Relaxed structures: KTaO3

In KTaO3, every K atom was replaced by Na or Ag. Each began in the structure of KTaO3, and the atoms and the lattice relaxed within its symmetry.

KTaO3 (Pm-3m), relaxed in LDA (Quantum ESPRESSO):
{"group": "Pm-3m", "cell": {"a": 3.939}, "sites": [["K", "1a", 0, 0, 0], ["O", "3c", 0, 0.5, 0.5], ["Ta", "1b", 0.5, 0.5, 0.5]]}

KTaO3 (Pm-3m), relaxed in SCAN+rVV10 (VASP):
{"group": "Pm-3m", "cell": {"a": 3.979}, "sites": [["K", "1a", 0, 0, 0], ["O", "3c", 0, 0.5, 0.5], ["Ta", "1b", 0.5, 0.5, 0.5]]}

NaTaO3 (Pm-3m), unstable to distortion according to a learned potential, relaxed in PBEsol (VASP):
{"group": "Pm-3m", "cell": {"a": 3.949}, "sites": [["Na", "1a", 0, 0, 0], ["O", "3c", 0, 0.5, 0.5], ["Ta", "1b", 0.5, 0.5, 0.5]]}

NaTaO3 (Pm-3m), unstable to distortion according to a learned potential, relaxed in LDA (Quantum ESPRESSO):
{"group": "Pm-3m", "cell": {"a": 3.901}, "sites": [["Na", "1a", 0, 0, 0], ["O", "3c", 0, 0.5, 0.5], ["Ta", "1b", 0.5, 0.5, 0.5]]}

NaTaO3 (Pm-3m), unstable to distortion according to a learned potential, relaxed in r2SCAN (VASP):
{"group": "Pm-3m", "cell": {"a": 3.949}, "sites": [["Na", "1a", 0, 0, 0], ["O", "3c", 0, 0.5, 0.5], ["Ta", "1b", 0.5, 0.5, 0.5]]}

NaTaO3 (Pm-3m), unstable to distortion according to a learned potential, relaxed in SCAN+rVV10 (VASP):
{"group": "Pm-3m", "cell": {"a": 3.932}, "sites": [["Na", "1a", 0, 0, 0], ["O", "3c", 0, 0.5, 0.5], ["Ta", "1b", 0.5, 0.5, 0.5]]}

NaTaO3 (Pm-3m), unstable to distortion according to a learned potential, relaxed in BLYP (SIESTA):
{"group": "Pm-3m", "cell": {"a": 4.005}, "sites": [["Na", "1a", 0, 0, 0], ["O", "3c", 0, 0.5, 0.5], ["Ta", "1b", 0.5, 0.5, 0.5]]}

AgTaO3 (Pm-3m), unstable to distortion according to a learned potential, relaxed in PBEsol (VASP):
{"group": "Pm-3m", "cell": {"a": 3.955}, "sites": [["Ag", "1a", 0, 0, 0], ["O", "3c", 0, 0.5, 0.5], ["Ta", "1b", 0.5, 0.5, 0.5]]}

AgTaO3 (Pm-3m), unstable to distortion according to a learned potential, relaxed in LDA (Quantum ESPRESSO):
{"group": "Pm-3m", "cell": {"a": 3.906}, "sites": [["Ag", "1a", 0, 0, 0], ["O", "3c", 0, 0.5, 0.5], ["Ta", "1b", 0.5, 0.5, 0.5]]}

AgTaO3 (Pm-3m), unstable to distortion according to a learned potential, relaxed in SCAN+rVV10 (VASP):
{"group": "Pm-3m", "cell": {"a": 3.946}, "sites": [["Ag", "1a", 0, 0, 0], ["O", "3c", 0, 0.5, 0.5], ["Ta", "1b", 0.5, 0.5, 0.5]]}

AgTaO3 (Pm-3m), unstable to distortion according to a learned potential, relaxed in BLYP (SIESTA):
{"group": "Pm-3m", "cell": {"a": 4.028}, "sites": [["Ag", "1a", 0, 0, 0], ["O", "3c", 0, 0.5, 0.5], ["Ta", "1b", 0.5, 0.5, 0.5]]}

AgTaO3 (Pm-3m), held on the lattice of KTaO3, relaxed in PBEsol (VASP):
{"group": "Pm-3m", "cell": {"a": 3.99}, "sites": [["Ag", "1a", 0, 0, 0], ["O", "3c", 0, 0.5, 0.5], ["Ta", "1b", 0.5, 0.5, 0.5]]}

AgTaO3 (Pm-3m), held on the lattice of KTaO3, relaxed in LDA (Quantum ESPRESSO):
{"group": "Pm-3m", "cell": {"a": 3.939}, "sites": [["Ag", "1a", 0, 0, 0], ["O", "3c", 0, 0.5, 0.5], ["Ta", "1b", 0.5, 0.5, 0.5]]}

AgTaO3 (Pm-3m), held on the lattice of KTaO3, relaxed in r2SCAN (VASP):
{"group": "Pm-3m", "cell": {"a": 3.996}, "sites": [["Ag", "1a", 0, 0, 0], ["O", "3c", 0, 0.5, 0.5], ["Ta", "1b", 0.5, 0.5, 0.5]]}

AgTaO3 (Pm-3m), held on the lattice of KTaO3, relaxed in SCAN+rVV10 (VASP):
{"group": "Pm-3m", "cell": {"a": 3.979}, "sites": [["Ag", "1a", 0, 0, 0], ["O", "3c", 0, 0.5, 0.5], ["Ta", "1b", 0.5, 0.5, 0.5]]}

AgTaO3 (Pm-3m), held on the lattice of KTaO3, relaxed in BLYP (SIESTA):
{"group": "Pm-3m", "cell": {"a": 4.057}, "sites": [["Ag", "1a", 0, 0, 0], ["O", "3c", 0, 0.5, 0.5], ["Ta", "1b", 0.5, 0.5, 0.5]]}
